Relaxed structures: C

Biaxial strain was applied to pure C in the (001) plane. Positive strain is tensile. The atoms and the rest of the lattice relaxed, so that the only stress is the imposed one.

C (Fd-3m), -2% biaxial strain in the (001) plane, relaxed in PBEsol (VASP):
{"group": "I4_1/amd", "origin": 2, "cell": {"a": 2.465, "c": 3.576}, "sites": [["C", "4b", 0, 0.25, 0.375]]}

C (Fd-3m), -2% biaxial strain in the (001) plane, relaxed in LDA (Quantum ESPRESSO):
{"group": "I4_1/amd", "origin": 2, "cell": {"a": 2.451, "c": 3.556}, "sites": [["C", "4b", 0, 0.25, 0.375]]}

C (Fd-3m), -1% biaxial strain in the (001) plane, relaxed in PBEsol (VASP):
{"group": "I4_1/amd", "origin": 2, "cell": {"a": 2.49, "c": 3.566}, "sites": [["C", "4b", 0, 0.25, 0.375]]}

C (Fd-3m), -1% biaxial strain in the (001) plane, relaxed in LDA (Quantum ESPRESSO):
{"group": "I4_1/amd", "origin": 2, "cell": {"a": 2.476, "c": 3.546}, "sites": [["C", "4b", 0, 0.25, 0.375]]}

C (Fd-3m), +1% biaxial strain in the (001) plane, relaxed in PBEsol (VASP):
{"group": "I4_1/amd", "origin": 2, "cell": {"a": 2.54, "c": 3.547}, "sites": [["C", "4b", 0, 0.25, 0.375]]}

C (Fd-3m), +1% biaxial strain in the (001) plane, relaxed in LDA (Quantum ESPRESSO):
{"group": "I4_1/amd", "origin": 2, "cell": {"a": 2.526, "c": 3.527}, "sites": [["C", "4b", 0, 0.25, 0.375]]}

C (Fd-3m), +2% biaxial strain in the (001) plane, relaxed in PBEsol (VASP):
{"group": "I4_1/amd", "origin": 2, "cell": {"a": 2.565, "c": 3.538}, "sites": [["C", "4b", 0, 0.25, 0.375]]}

C (Fd-3m), +2% biaxial strain in the (001) plane, relaxed in LDA (Quantum ESPRESSO):
{"group": "I4_1/amd", "origin": 2, "cell": {"a": 2.551, "c": 3.518}, "sites": [["C", "4b", 0, 0.25, 0.375]]}

C (Fd-3m), +2% biaxial strain in the (001) plane, other dimensions held, relaxed in PBEsol (VASP):
{"group": "I4_1/amd", "origin": 2, "cell": {"a": 2.565, "c": 3.557}, "sites": [["C", "4b", 0, 0.25, 0.375]]}

C (Fd-3m), +2% biaxial strain in the (001) plane, other dimensions held, relaxed in LDA (Quantum ESPRESSO):
{"group": "I4_1/amd", "origin": 2, "cell": {"a": 2.551, "c": 3.537}, "sites": [["C", "4b", 0, 0.25, 0.375]]}
